Relaxed structures: TiNbCN

In TiNbCN, one Ti atom in 12 (next to 5 C and 1 N) was replaced by Mn, Sn or W. All runs used one cell of 48 atoms, in which the atoms and the lattice relaxed.

Mn substituting for Ti (next to 5 C and 1 N) in TiNbCN (C2/m), 1 in 12, spin-polarized, relaxed in r2SCAN:
48
Lattice="-4.8827 -6.5437 0.0002 -4.8827 6.5437 0.0002 3.9318 0 -7.8396" pbc="T T T"
N -2.474 -2.177 -7.389
N 2.394 0 -7.394
N -2.474 2.177 -7.389
Ti -2.463 -4.361 -7.283
Ti -2.467 0 -7.268
Ti -2.463 4.361 -7.283
N -0.493 0 -6.496
N -0.524 -4.367 -6.415
Nb -5.419 0 -6.356
N -0.524 4.367 -6.415
Nb -0.506 -2.195 -6.332
Nb -0.506 2.195 -6.332
C -3.382 -4.364 -5.385
Nb -3.402 -2.182 -5.362
C -3.376 0 -5.393
Nb 1.449 0 -5.357
Nb -3.402 2.182 -5.362
C -3.382 4.364 -5.385
Ti -1.466 -4.386 -4.373
C -1.426 -2.172 -4.41
C -6.311 0 -4.402
C -1.426 2.172 -4.41
Ti -1.466 4.386 -4.373
Mn -1.503 0 -4.29
Ti -4.372 -4.368 -3.468
Ti -4.355 0 -3.474
Ti -4.372 4.368 -3.468
C -4.404 -2.178 -3.439
C 0.464 0 -3.442
C -4.404 2.178 -3.439
C -2.452 -4.364 -2.457
Nb -2.417 -2.187 -2.475
Nb -7.281 0 -2.456
Nb -2.417 2.187 -2.475
C -2.452 4.364 -2.457
C -2.458 0 -2.431
Nb -5.332 -2.184 -1.513
Nb -0.44 0 -1.507
Nb -5.332 2.184 -1.513
N -5.307 -4.364 -1.421
N -5.304 0 -1.432
N -5.307 4.364 -1.421
Ti -3.367 -4.348 -0.552
Ti -3.367 4.348 -0.552
N -3.356 -2.177 -0.455
N -8.234 0 -0.452
Ti -3.371 0 -0.531
N -3.356 2.177 -0.455

Mn substituting for Ti (next to 5 C and 1 N) in TiNbCN (C2/m), 1 in 12, spin-polarized, relaxed in PBEsol:
48
Lattice="-4.8416 -6.4908 0.0035 -4.8416 6.4908 0.0035 3.904 0 -7.7754" pbc="T T T"
N -2.447 -2.159 -7.319
N 2.401 0 -7.329
N -2.447 2.159 -7.319
Ti -2.426 -4.322 -7.233
Ti -2.411 0 -7.227
Ti -2.426 4.322 -7.233
N -0.46 0 -6.464
N -0.508 -4.327 -6.35
N -0.508 4.327 -6.35
Nb -0.48 -2.167 -6.304
Nb -5.335 0 -6.288
Nb -0.48 2.167 -6.304
C -3.345 -4.326 -5.334
Nb -3.359 -2.159 -5.323
C -3.297 0 -5.313
Nb 1.453 0 -5.333
Nb -3.359 2.159 -5.323
C -3.345 4.326 -5.334
C -1.409 -2.108 -4.368
C -6.261 0 -4.357
C -1.409 2.108 -4.368
Ti -1.445 -4.333 -4.349
Ti -1.445 4.333 -4.349
Mn -1.531 0 -4.149
Ti -4.339 -4.337 -3.431
C -4.368 -2.166 -3.41
Ti -4.342 0 -3.424
C 0.425 0 -3.442
C -4.368 2.166 -3.41
Ti -4.339 4.337 -3.431
C -2.438 -4.327 -2.436
Nb -2.402 -2.172 -2.442
Nb -7.246 0 -2.431
C -2.434 0 -2.438
Nb -2.402 2.172 -2.442
C -2.438 4.327 -2.436
Nb -5.299 -2.17 -1.48
Nb -0.452 0 -1.479
Nb -5.299 2.17 -1.48
N -5.266 -4.33 -1.413
N -5.274 0 -1.431
N -5.266 4.33 -1.413
Ti -3.34 0 -0.556
Ti -3.357 -4.325 -0.515
N -3.326 -2.16 -0.459
N -3.326 2.16 -0.459
Ti -3.357 4.325 -0.515
N -8.169 0 -0.446

Sn substituting for Ti (next to 5 C and 1 N) in TiNbCN (C2/m), 1 in 12, relaxed in r2SCAN:
48
Lattice="-4.9035 -6.5815 -0.0063 -4.9035 6.5815 -0.0063 3.9381 0 -7.8494" pbc="T T T"
N -2.496 -2.191 -7.405
Ti -2.534 0 -7.353
N 2.383 0 -7.4
N -2.496 2.191 -7.405
Ti -2.48 -4.374 -7.301
Ti -2.48 4.374 -7.301
N -0.526 0 -6.472
N -0.538 -4.427 -6.435
Nb -0.467 -2.282 -6.389
Nb -5.445 0 -6.377
Nb -0.467 2.282 -6.389
N -0.538 4.427 -6.435
C -3.394 -4.407 -5.393
Nb -3.461 -2.249 -5.39
C -3.44 0 -5.443
Nb 1.515 0 -5.377
Nb -3.461 2.249 -5.39
C -3.394 4.407 -5.393
Ti -1.482 -4.4 -4.381
C -1.444 -2.231 -4.43
C -6.336 0 -4.412
Sn -1.48 0 -4.396
C -1.444 2.231 -4.43
Ti -1.482 4.4 -4.381
Ti -4.372 -4.369 -3.473
C -4.428 -2.191 -3.453
Ti -4.414 0 -3.481
C -4.428 2.191 -3.453
Ti -4.372 4.369 -3.473
C 0.511 0 -3.409
C -2.465 -4.402 -2.464
Nb -7.303 0 -2.467
C -2.465 4.402 -2.464
Nb -2.459 -2.234 -2.444
C -2.48 0 -2.391
Nb -2.459 2.234 -2.444
Nb -5.359 -2.21 -1.52
Nb -5.359 2.21 -1.52
N -5.333 -4.394 -1.429
N -5.323 0 -1.432
Nb -0.423 0 -1.443
N -5.333 4.394 -1.429
Ti -3.39 -4.343 -0.56
Ti -3.39 4.343 -0.56
N -3.367 -2.176 -0.46
N -8.266 0 -0.466
Ti -3.421 0 -0.519
N -3.367 2.176 -0.46

Sn substituting for Ti (next to 5 C and 1 N) in TiNbCN (C2/m), 1 in 12, relaxed in PBEsol:
48
Lattice="-4.8704 -6.5367 -0.0065 -4.8704 6.5367 -0.0065 3.911 0 -7.7917" pbc="T T T"
Ti -2.454 -4.353 -7.265
N -2.477 -2.179 -7.347
Ti -2.501 0 -7.321
N 2.367 0 -7.341
N -2.477 2.179 -7.347
Ti -2.454 4.353 -7.265
N -0.532 -4.391 -6.38
Nb -0.466 -2.255 -6.354
N -0.517 0 -6.424
Nb -0.466 2.255 -6.354
N -0.532 4.391 -6.38
Nb -5.407 0 -6.339
C -3.373 -4.372 -5.353
Nb -3.43 -2.224 -5.361
C -3.422 0 -5.405
Nb -3.43 2.224 -5.361
C -3.373 4.372 -5.353
Nb 1.501 0 -5.347
Ti -1.466 -4.375 -4.361
C -1.433 -2.225 -4.395
C -6.296 0 -4.38
Sn -1.472 0 -4.359
C -1.433 2.225 -4.395
Ti -1.466 4.375 -4.361
Ti -4.346 -4.338 -3.434
C -4.397 -2.176 -3.429
Ti -4.391 0 -3.439
C 0.513 0 -3.384
C -4.397 2.176 -3.429
Ti -4.346 4.338 -3.434
C -2.45 -4.37 -2.446
Nb -2.441 -2.215 -2.424
Nb -7.257 0 -2.442
C -2.467 0 -2.372
Nb -2.441 2.215 -2.424
C -2.45 4.37 -2.446
Nb -5.33 -2.186 -1.494
Nb -5.33 2.186 -1.494
N -5.3 -4.36 -1.425
N -5.289 0 -1.428
Nb -0.429 0 -1.424
N -5.3 4.36 -1.425
Ti -3.376 -4.319 -0.537
N -3.346 -2.165 -0.463
N -8.216 0 -0.466
Ti -3.397 0 -0.506
N -3.346 2.165 -0.463
Ti -3.376 4.319 -0.537

W substituting for Ti (next to 5 C and 1 N) in TiNbCN (C2/m), 1 in 12, relaxed in r2SCAN:
48
Lattice="-4.8881 -6.5521 -0.0023 -4.8881 6.5521 -0.0023 3.932 0 -7.8291" pbc="T T T"
N -2.483 -2.182 -7.377
N 2.426 0 -7.372
N -2.483 2.182 -7.377
Ti -2.481 -4.354 -7.287
Ti -2.455 0 -7.304
Ti -2.481 4.354 -7.287
N -0.523 -4.361 -6.411
N -0.515 0 -6.436
N -0.523 4.361 -6.411
Nb -0.496 -2.183 -6.342
Nb -5.368 0 -6.313
Nb -0.496 2.183 -6.342
C -3.389 -4.368 -5.383
Nb -3.402 -2.189 -5.353
C -3.384 0 -5.382
Nb 1.488 0 -5.372
Nb -3.402 2.189 -5.353
C -3.389 4.368 -5.383
Ti -1.465 -4.365 -4.377
C -1.421 -2.188 -4.393
C -6.322 0 -4.4
C -1.421 2.188 -4.393
Ti -1.465 4.365 -4.377
W -1.514 0 -4.297
Ti -4.368 -4.364 -3.465
Ti -4.402 0 -3.455
Ti -4.368 4.364 -3.465
C -4.414 -2.184 -3.436
C 0.471 0 -3.444
C -4.414 2.184 -3.436
Nb -2.432 -2.201 -2.471
Nb -7.33 0 -2.491
Nb -2.432 2.201 -2.471
C -2.46 -4.367 -2.448
C -2.477 0 -2.446
C -2.46 4.367 -2.448
Nb -5.35 -2.191 -1.502
Nb -0.465 0 -1.5
Nb -5.35 2.191 -1.502
N -5.317 -4.371 -1.426
N -5.326 0 -1.425
N -5.317 4.371 -1.426
Ti -3.344 0 -0.589
Ti -3.376 -4.39 -0.535
N -3.365 -2.185 -0.457
N -8.257 0 -0.461
N -3.365 2.185 -0.457
Ti -3.376 4.39 -0.535

W substituting for Ti (next to 5 C and 1 N) in TiNbCN (C2/m), 1 in 12, relaxed in PBEsol:
48
Lattice="-4.8544 -6.5115 -0.0044 -4.8544 6.5115 -0.0044 3.9016 0 -7.7639" pbc="T T T"
N -2.468 -2.168 -7.312
Ti -2.438 0 -7.257
N 2.404 0 -7.306
N -2.468 2.168 -7.312
Ti -2.454 -4.329 -7.244
Ti -2.454 4.329 -7.244
N -0.52 -4.337 -6.354
N -0.515 0 -6.375
N -0.52 4.337 -6.354
Nb -0.485 -2.174 -6.304
Nb -5.325 0 -6.285
Nb -0.485 2.174 -6.304
C -3.366 -4.342 -5.336
Nb -3.383 -2.178 -5.325
C -3.365 0 -5.335
Nb 1.475 0 -5.335
Nb -3.383 2.178 -5.325
C -3.366 4.342 -5.336
Ti -1.454 -4.336 -4.352
C -1.415 -2.177 -4.357
C -6.281 0 -4.366
C -1.415 2.177 -4.357
Ti -1.454 4.336 -4.352
W -1.493 0 -4.291
Ti -4.343 -4.336 -3.426
C -4.384 -2.17 -3.411
Ti -4.374 0 -3.421
C 0.47 0 -3.412
C -4.384 2.17 -3.411
Ti -4.343 4.336 -3.426
Nb -7.28 0 -2.459
C -2.445 -4.34 -2.433
Nb -2.42 -2.185 -2.441
C -2.458 0 -2.432
Nb -2.42 2.185 -2.441
C -2.445 4.34 -2.433
Nb -5.322 -2.176 -1.476
Nb -0.465 0 -1.47
Nb -5.322 2.176 -1.476
N -5.283 -4.343 -1.421
N -5.292 0 -1.421
N -5.283 4.343 -1.421
Ti -3.336 0 -0.568
Ti -3.364 -4.354 -0.52
N -3.343 -2.171 -0.459
N -8.2 0 -0.465
N -3.343 2.171 -0.459
Ti -3.364 4.354 -0.52
